Relaxed structures: AgCu2Al

Hydrostatic pressure was applied to AgCu2Al. The atoms and the lattice relaxed at each pressure.

AgCu2Al (P3m1), unstable to distortion according to a learned potential, relaxed in PBEsol (VASP):
{"group": "P3m1", "cell": {"a": 4.23, "c": 10.469}, "sites": [["Ag", "1a", 0, 0, 0.7442], ["Ag", "1b", "1/3", "2/3", 0.0745], ["Ag", "1c", "2/3", "1/3", 0.1808], ["Al", "1a", 0, 0, 0.9928], ["Al", "1b", "1/3", "2/3", 0.3435], ["Al", "1c", "2/3", "1/3", 0.6607], ["Cu", "1a", 0, 0, 0.2614], ["Cu", "1a", 0, 0, 0.4946], ["Cu", "1b", "1/3", "2/3", 0.5808], ["Cu", "1b", "1/3", "2/3", 0.828], ["Cu", "1c", "2/3", "1/3", 0.4281], ["Cu", "1c", "2/3", "1/3", 0.9106]]}

AgCu2Al (P3m1), at 2.5 GPa, relaxed in PBEsol (VASP):
{"group": "P3m1", "cell": {"a": 4.207, "c": 10.398}, "sites": [["Ag", "1a", 0, 0, 0.7443], ["Ag", "1b", "1/3", "2/3", 0.0747], ["Ag", "1c", "2/3", "1/3", 0.1806], ["Al", "1a", 0, 0, 0.9932], ["Al", "1b", "1/3", "2/3", 0.3434], ["Al", "1c", "2/3", "1/3", 0.6609], ["Cu", "1a", 0, 0, 0.261], ["Cu", "1a", 0, 0, 0.4946], ["Cu", "1b", "1/3", "2/3", 0.5807], ["Cu", "1b", "1/3", "2/3", 0.8279], ["Cu", "1c", "2/3", "1/3", 0.428], ["Cu", "1c", "2/3", "1/3", 0.9108]]}

AgCu2Al (P3m1), at 5 GPa, relaxed in PBEsol (VASP):
{"group": "P3m1", "cell": {"a": 4.186, "c": 10.337}, "sites": [["Ag", "1a", 0, 0, 0.7444], ["Ag", "1b", "1/3", "2/3", 0.0747], ["Ag", "1c", "2/3", "1/3", 0.1804], ["Al", "1a", 0, 0, 0.9934], ["Al", "1b", "1/3", "2/3", 0.3433], ["Al", "1c", "2/3", "1/3", 0.6609], ["Cu", "1a", 0, 0, 0.2608], ["Cu", "1a", 0, 0, 0.4946], ["Cu", "1b", "1/3", "2/3", 0.5807], ["Cu", "1b", "1/3", "2/3", 0.8279], ["Cu", "1c", "2/3", "1/3", 0.428], ["Cu", "1c", "2/3", "1/3", 0.9109]]}

AgCu2Al (P3m1), at 7.5 GPa, relaxed in PBEsol (VASP):
{"group": "P3m1", "cell": {"a": 4.166, "c": 10.278}, "sites": [["Ag", "1a", 0, 0, 0.7444], ["Ag", "1b", "1/3", "2/3", 0.0749], ["Ag", "1c", "2/3", "1/3", 0.1803], ["Al", "1a", 0, 0, 0.9936], ["Al", "1b", "1/3", "2/3", 0.3432], ["Al", "1c", "2/3", "1/3", 0.6611], ["Cu", "1a", 0, 0, 0.2603], ["Cu", "1a", 0, 0, 0.4944], ["Cu", "1b", "1/3", "2/3", 0.5808], ["Cu", "1b", "1/3", "2/3", 0.828], ["Cu", "1c", "2/3", "1/3", 0.428], ["Cu", "1c", "2/3", "1/3", 0.911]]}
